Relaxed structures: BaSr2S3

In BaSr2S3, a fraction x of the S atoms was replaced by Te. Every composition used one cell of 12 atoms with 6 of these sites, and the atoms and the lattice relaxed.

BaSr2S3 (C2/c), relaxed in GAM (VASP):
{"group": "C2/c", "cell": {"a": 7.633, "b": 13.224, "c": 7.618, "beta": 109.4}, "sites": [["Ba", "4e", 0, 0.4173, 0.75], ["S", "4c", 0.25, 0.25, 0], ["S", "8f", 0.2378, 0.0877, 0.5013], ["Sr", "4e", 0, 0.0837, 0.75], ["Sr", "4e", 0, 0.2494, 0.25]]}

BaSr2S3 (C2/c), relaxed in r2SCAN+D3(BJ)+SOC (our DFT code):
{"group": "C2/c", "cell": {"a": 7.531, "b": 13.04, "c": 7.511, "beta": 109.41}, "sites": [["Ba", "4e", 0, 0.418, 0.75], ["S", "4c", 0.25, 0.25, 0], ["S", "8f", 0.2371, 0.0879, 0.5005], ["Sr", "4e", 0, 0.0837, 0.75], ["Sr", "4e", 0, 0.2504, 0.25]]}

BaSr2S3 (C2/c), relaxed in HSE12s (our DFT code):
{"group": "C2/c", "cell": {"a": 7.549, "b": 13.076, "c": 7.532, "beta": 109.4}, "sites": [["Ba", "4e", 0, 0.4176, 0.75], ["S", "4c", 0.25, 0.25, 0], ["S", "8f", 0.2377, 0.0877, 0.5008], ["Sr", "4e", 0, 0.0837, 0.75], ["Sr", "4e", 0, 0.2499, 0.25]]}

BaSr2TeS2 (Cc), relaxed in PBEsol (our DFT code):
{"group": "Cc", "cell": {"a": 7.747, "b": 13.446, "c": 7.712, "beta": 109.55}, "sites": [["Ba", "4a", 0.0581, 0.0901, 0.501], ["S", "4a", 0.3256, 0.411, 0.2543], ["S", "4a", 0.3333, 0.2473, 0.7453], ["Sr", "4a", 0.0837, 0.2488, 0.0042], ["Sr", "4a", 0.1025, 0.4057, 0.4945], ["Te", "4a", 0.3469, 0.0818, 0.2507]]}

BaSr2TeS2 (Cc), relaxed in r2SCAN (our DFT code):
{"group": "Cc", "cell": {"a": 7.855, "b": 13.64, "c": 7.823, "beta": 109.53}, "sites": [["Ba", "4a", 0.0588, 0.0901, 0.5019], ["S", "4a", 0.3253, 0.4107, 0.2547], ["S", "4a", 0.3332, 0.2482, 0.7452], ["Sr", "4a", 0.0836, 0.249, 0.0044], ["Sr", "4a", 0.1019, 0.4059, 0.4937], ["Te", "4a", 0.3471, 0.0826, 0.2501]]}

BaSr2TeS2 (Cc), relaxed in GAM (VASP):
{"group": "Cc", "cell": {"a": 7.947, "b": 13.826, "c": 7.915, "beta": 109.53}, "sites": [["Ba", "4a", 0.0575, 0.0906, 0.5035], ["S", "4a", 0.3271, 0.4097, 0.2568], ["S", "4a", 0.3339, 0.2494, 0.7444], ["Sr", "4a", 0.0825, 0.2494, 0.0056], ["Sr", "4a", 0.1017, 0.4041, 0.4904], ["Te", "4a", 0.3473, 0.0829, 0.2494]]}

BaSr2TeS2 (Cc), relaxed in HSE12s (our DFT code):
{"group": "Cc", "cell": {"a": 7.837, "b": 13.609, "c": 7.801, "beta": 109.52}, "sites": [["Ba", "4a", 0.108, 0.0903, 0.4978], ["S", "4a", 0.3336, 0.2516, 0.7549], ["S", "4a", 0.3409, 0.0894, 0.245], ["Sr", "4a", 0.0646, 0.4056, 0.5069], ["Sr", "4a", 0.0831, 0.2491, 0.9954], ["Te", "4a", 0.3198, 0.4175, 0.25]]}

BaSr2Te2S (C2/c), relaxed in PBEsol (our DFT code):
{"group": "C2/c", "cell": {"a": 8.016, "b": 13.891, "c": 8.01, "beta": 110.61}, "sites": [["Ba", "4e", 0, 0.4024, 0.75], ["S", "4c", 0.25, 0.25, 0], ["Sr", "4e", 0, 0.1005, 0.75], ["Sr", "4e", 0, 0.2525, 0.25], ["Te", "8f", 0.2386, 0.0829, 0.4999]]}

BaSr2Te2S (C2/c), relaxed in r2SCAN (our DFT code):
{"group": "C2/c", "cell": {"a": 8.141, "b": 14.09, "c": 8.133, "beta": 110.57}, "sites": [["Ba", "4e", 0, 0.4024, 0.75], ["S", "4c", 0.25, 0.25, 0], ["Sr", "4e", 0, 0.1, 0.75], ["Sr", "4e", 0, 0.2521, 0.25], ["Te", "8f", 0.2388, 0.0838, 0.5007]]}

BaSr2Te2S (C2/c), relaxed in GAM (VASP):
{"group": "C2/c", "cell": {"a": 8.266, "b": 14.321, "c": 8.262, "beta": 110.74}, "sites": [["Ba", "4e", 0, 0.4012, 0.75], ["S", "4c", 0.25, 0.25, 0], ["Sr", "4e", 0, 0.1016, 0.75], ["Sr", "4e", 0, 0.2515, 0.25], ["Te", "8f", 0.2394, 0.0843, 0.5017]]}

BaSr2Te2S (C2/c), relaxed in r2SCAN+D3(BJ)+SOC (our DFT code):
{"group": "C2/c", "cell": {"a": 8.09, "b": 14.006, "c": 8.082, "beta": 110.54}, "sites": [["Ba", "4e", 0, 0.4026, 0.75], ["S", "4c", 0.25, 0.25, 0], ["Sr", "4e", 0, 0.1002, 0.75], ["Sr", "4e", 0, 0.2523, 0.25], ["Te", "8f", 0.2384, 0.0835, 0.5003]]}

BaSr2Te2S (C2/c), relaxed in HSE12s (our DFT code):
{"group": "C2/c", "cell": {"a": 8.122, "b": 14.063, "c": 8.116, "beta": 110.64}, "sites": [["Ba", "4e", 0, 0.4021, 0.75], ["S", "4c", 0.25, 0.25, 0], ["Sr", "4e", 0, 0.1003, 0.75], ["Sr", "4e", 0, 0.252, 0.25], ["Te", "8f", 0.239, 0.0837, 0.5008]]}

Ba2Sr4Te5S (P-1), relaxed in PBEsol (our DFT code):
{"group": "P-1", "cell": {"a": 8.109, "b": 8.11, "c": 8.128, "alpha": 70.33, "beta": 60.08, "gamma": 80.12}, "sites": [["Ba", "2i", 0.3207, 0.2603, 0.0767], ["S", "1c", 0, 0.5, 0], ["Sr", "2i", 0.0042, 0.7428, 0.2343], ["Sr", "2i", 0.3163, 0.7413, 0.6017], ["Te", "1b", 0, 0, 0.5], ["Te", "2i", 0.3246, 0.4979, 0.35], ["Te", "2i", 0.3342, 0.9986, 0.823]]}

Ba2Sr4Te5S (P-1), relaxed in r2SCAN (our DFT code):
{"group": "P-1", "cell": {"a": 8.235, "b": 8.236, "c": 8.255, "alpha": 60.09, "beta": 70.34, "gamma": 80.11}, "sites": [["Ba", "2i", 0.2401, 0.1796, 0.4228], ["S", "1g", 0, 0.5, 0.5], ["Sr", "2i", 0.2422, 0.817, 0.1009], ["Sr", "2i", 0.2423, 0.5035, 0.7352], ["Te", "1e", 0.5, 0.5, 0], ["Te", "2i", 0.0013, 0.1752, 0.15], ["Te", "2i", 0.4979, 0.832, 0.3244]]}

Ba2Sr4Te5S (P-1), relaxed in GAM (VASP):
{"group": "P-1", "cell": {"a": 8.374, "b": 8.377, "c": 8.395, "alpha": 60.11, "beta": 70.33, "gamma": 80.06}, "sites": [["Ba", "2i", 0.2403, 0.1816, 0.4222], ["S", "1g", 0, 0.5, 0.5], ["Sr", "2i", 0.2402, 0.5021, 0.7346], ["Sr", "2i", 0.2421, 0.8154, 0.1024], ["Te", "1e", 0.5, 0.5, 0], ["Te", "2i", 0.0005, 0.1744, 0.151], ["Te", "2i", 0.4968, 0.8301, 0.3264]]}

Ba2Sr4Te5S (P-1), relaxed in HSE12s (our DFT code):
{"group": "P-1", "cell": {"a": 8.217, "b": 8.218, "c": 8.237, "alpha": 70.33, "beta": 60.09, "gamma": 80.1}, "sites": [["Ba", "2i", 0.3199, 0.2599, 0.0772], ["S", "1c", 0, 0.5, 0], ["Sr", "2i", 0.0032, 0.742, 0.235], ["Sr", "2i", 0.3167, 0.7421, 0.6012], ["Te", "1b", 0, 0, 0.5], ["Te", "2i", 0.325, 0.4987, 0.3496], ["Te", "2i", 0.3321, 0.9977, 0.8246]]}

BaSr2Te3 (C2/c), relaxed in PBEsol (our DFT code):
{"group": "C2/c", "cell": {"a": 8.234, "b": 14.27, "c": 8.228, "beta": 109.44}, "sites": [["Ba", "4e", 0, 0.4187, 0.75], ["Sr", "4e", 0, 0.084, 0.75], ["Sr", "4e", 0, 0.2519, 0.25], ["Te", "4c", 0.25, 0.25, 0], ["Te", "8f", 0.2386, 0.0871, 0.4989]]}

BaSr2Te3 (C2/c), relaxed in r2SCAN (our DFT code):
{"group": "C2/c", "cell": {"a": 8.366, "b": 14.497, "c": 8.358, "beta": 109.43}, "sites": [["Ba", "4e", 0, 0.4184, 0.75], ["Sr", "4e", 0, 0.0839, 0.75], ["Sr", "4e", 0, 0.2515, 0.25], ["Te", "4c", 0.25, 0.25, 0], ["Te", "8f", 0.2386, 0.0872, 0.4996]]}

BaSr2Te3 (C2/c), relaxed in GAM (VASP):
{"group": "C2/c", "cell": {"a": 8.521, "b": 14.769, "c": 8.513, "beta": 109.41}, "sites": [["Ba", "4e", 0, 0.4179, 0.75], ["Sr", "4e", 0, 0.0839, 0.75], ["Sr", "4e", 0, 0.2506, 0.25], ["Te", "4c", 0.25, 0.25, 0], ["Te", "8f", 0.2394, 0.087, 0.5004]]}

BaSr2Te3 (C2/c), relaxed in r2SCAN+D3(BJ)+SOC (our DFT code):
{"group": "C2/c", "cell": {"a": 8.313, "b": 14.404, "c": 8.304, "beta": 109.43}, "sites": [["Ba", "4e", 0, 0.4187, 0.75], ["Sr", "4e", 0, 0.084, 0.75], ["Sr", "4e", 0, 0.2518, 0.25], ["Te", "4c", 0.25, 0.25, 0], ["Te", "8f", 0.2383, 0.0872, 0.4993]]}

BaSr2Te3 (C2/c), relaxed in HSE12s (our DFT code):
{"group": "C2/c", "cell": {"a": 8.348, "b": 14.468, "c": 8.341, "beta": 109.43}, "sites": [["Ba", "4e", 0, 0.4183, 0.75], ["Sr", "4e", 0, 0.0839, 0.75], ["Sr", "4e", 0, 0.2513, 0.25], ["Te", "4c", 0.25, 0.25, 0], ["Te", "8f", 0.2389, 0.0871, 0.4997]]}
